Relaxed structures: WMo3S4Te4

Shear strain was applied to WMo3S4Te4 between [11-20] and [1-100]. The strain is the decrease of the right angle between them, in hundredths of a radian. Only the atoms relaxed in the strained cells.

WMo3S4Te4 (P-6m2), relaxed in rev-vdW-DF2 (VASP):
{"group": "P-6m2", "cell": {"a": 3.338, "c": 26.51}, "sites": [["Mo", "1b", 0, 0, 0.5], ["Mo", "2h", "1/3", "2/3", 0.2508], ["S", "2h", "1/3", "2/3", 0.0574], ["S", "2h", "1/3", "2/3", 0.4429], ["Te", "2g", 0, 0, 0.1793], ["Te", "2g", 0, 0, 0.3224], ["W", "1a", 0, 0, 0]]}

WMo3S4Te4 (P-6m2), relaxed in BEEF-vdW (VASP):
{"group": "P-6m2", "cell": {"a": 3.364, "c": 28.018}, "sites": [["Mo", "1b", 0, 0, 0.5], ["Mo", "2h", "1/3", "2/3", 0.2514], ["S", "2h", "1/3", "2/3", 0.0542], ["S", "2h", "1/3", "2/3", 0.4461], ["Te", "2g", 0, 0, 0.1837], ["Te", "2g", 0, 0, 0.3192], ["W", "1a", 0, 0, 0]]}

WMo3S4Te4 (P-6m2), +0.75% shear strain between [11-20] and [1-100], relaxed in r2SCAN+D3(BJ) (VASP):
{"group": "Pm", "cell": {"a": 3.323, "b": 26.561, "c": 3.334, "beta": 119.68}, "sites": [["Mo", "1b", 0.0002, 0.5, 0.9994], ["Mo", "2c", 0.3331, 0.2508, 0.6668], ["S", "2c", 0.3335, 0.0568, 0.6655], ["S", "2c", 0.3335, 0.4435, 0.6655], ["Te", "2c", 0.9998, 0.1802, 0.0014], ["Te", "2c", 0.9998, 0.3215, 0.0014], ["W", "1a", 0.0002, 0, 0.9994]]}

WMo3S4Te4 (P-6m2), +0.75% shear strain between [11-20] and [1-100], relaxed in rev-vdW-DF2 (VASP):
{"group": "Pm", "cell": {"a": 3.327, "b": 26.507, "c": 3.338, "beta": 119.68}, "sites": [["Mo", "1b", 0.0001, 0.5, 0.9996], ["Mo", "2c", 0.3332, 0.2508, 0.6666], ["S", "2c", 0.3334, 0.0574, 0.6657], ["S", "2c", 0.3335, 0.4429, 0.6657], ["Te", "2c", 0.9999, 0.1793, 0.0012], ["Te", "2c", 0.9999, 0.3224, 0.0012], ["W", "1a", 0.0001, 0, 0.9997]]}

WMo3S4Te4 (P-6m2), +0.75% shear strain between [11-20] and [1-100], relaxed in BEEF-vdW (VASP):
{"group": "Pm", "cell": {"a": 3.353, "b": 28.025, "c": 3.364, "beta": 119.68}, "sites": [["Mo", "1b", 0, 0.5, 0.9993], ["Mo", "2c", 0.3333, 0.2517, 0.6667], ["S", "2c", 0.3332, 0.0542, 0.6658], ["S", "2c", 0.3334, 0.4461, 0.6654], ["Te", "2c", 0.0001, 0.184, 0.0013], ["Te", "2c", 0.0001, 0.3195, 0.0013], ["W", "1a", 0.9999, 0, 0.9997]]}

WMo3S4Te4 (P-6m2), +1.5% shear strain between [11-20] and [1-100], relaxed in r2SCAN+D3(BJ) (VASP):
{"group": "Pm", "cell": {"a": 3.312, "b": 26.561, "c": 3.334, "beta": 119.35}, "sites": [["Mo", "1b", 0.0002, 0.5, 0.999], ["Mo", "2c", 0.333, 0.2509, 0.6668], ["S", "2c", 0.3336, 0.0568, 0.6646], ["S", "2c", 0.3336, 0.4435, 0.6646], ["Te", "2c", 0.9997, 0.1802, 0.0025], ["Te", "2c", 0.9997, 0.3216, 0.0025], ["W", "1a", 0.0002, 0, 0.999]]}

WMo3S4Te4 (P-6m2), +1.5% shear strain between [11-20] and [1-100], relaxed in rev-vdW-DF2 (VASP):
{"group": "Pm", "cell": {"a": 3.316, "b": 26.507, "c": 3.338, "beta": 119.35}, "sites": [["Mo", "1b", 0.0002, 0.5, 0.9994], ["Mo", "2c", 0.3331, 0.2508, 0.6665], ["S", "2c", 0.3336, 0.4429, 0.6648], ["S", "2c", 0.3336, 0.0574, 0.6648], ["Te", "2c", 0.9998, 0.1793, 0.0022], ["Te", "2c", 0.9998, 0.3225, 0.0022], ["W", "1a", 0.0002, 0, 0.9994]]}

WMo3S4Te4 (P-6m2), +1.5% shear strain between [11-20] and [1-100], relaxed in BEEF-vdW (VASP):
{"group": "Pm", "cell": {"a": 3.342, "b": 28.025, "c": 3.364, "beta": 119.35}, "sites": [["Mo", "1b", 0.0001, 0.5, 0.9987], ["Mo", "2c", 0.3331, 0.2516, 0.6671], ["S", "2c", 0.3335, 0.4461, 0.6643], ["S", "2c", 0.3336, 0.0541, 0.6644], ["Te", "2c", 0.9998, 0.1838, 0.0028], ["Te", "2c", 0.9998, 0.3193, 0.0028], ["W", "1a", 0.0002, 0, 0.9988]]}

WMo3S4Te4 (P-6m2), +2.25% shear strain between [11-20] and [1-100], relaxed in r2SCAN+D3(BJ) (VASP):
{"group": "Pm", "cell": {"a": 3.302, "b": 26.561, "c": 3.334, "beta": 119.03}, "sites": [["Mo", "1b", 0, 0.5, 0.9986], ["Mo", "2c", 0.3332, 0.2508, 0.6669], ["S", "2c", 0.3335, 0.4435, 0.6637], ["S", "2c", 0.3336, 0.0567, 0.6636], ["Te", "2c", 0.9999, 0.1801, 0.0036], ["Te", "2c", 0.9999, 0.3216, 0.0036], ["W", "1a", 0.0001, 0, 0.9986]]}

WMo3S4Te4 (P-6m2), +2.25% shear strain between [11-20] and [1-100], relaxed in rev-vdW-DF2 (VASP):
{"group": "Pm", "cell": {"a": 3.305, "b": 26.507, "c": 3.338, "beta": 119.03}, "sites": [["Mo", "1b", 0.0001, 0.5, 0.9989], ["Mo", "2c", 0.3332, 0.2508, 0.6666], ["S", "2c", 0.3335, 0.4429, 0.6637], ["S", "2c", 0.3336, 0.0573, 0.6638], ["Te", "2c", 0.9998, 0.1793, 0.0034], ["Te", "2c", 0.9998, 0.3225, 0.0034], ["W", "1a", 0.0001, 0, 0.9991]]}

WMo3S4Te4 (P-6m2), +2.25% shear strain between [11-20] and [1-100], relaxed in BEEF-vdW (VASP):
{"group": "Pm", "cell": {"a": 3.331, "b": 28.025, "c": 3.364, "beta": 119.03}, "sites": [["Mo", "1b", 0.0001, 0.5, 0.9979], ["Mo", "2c", 0.3331, 0.2512, 0.6676], ["S", "2c", 0.3336, 0.4461, 0.663], ["S", "2c", 0.3337, 0.0541, 0.6627], ["Te", "2c", 0.9998, 0.1835, 0.0044], ["Te", "2c", 0.9998, 0.319, 0.0044], ["W", "1a", 0.0002, 0, 0.9977]]}
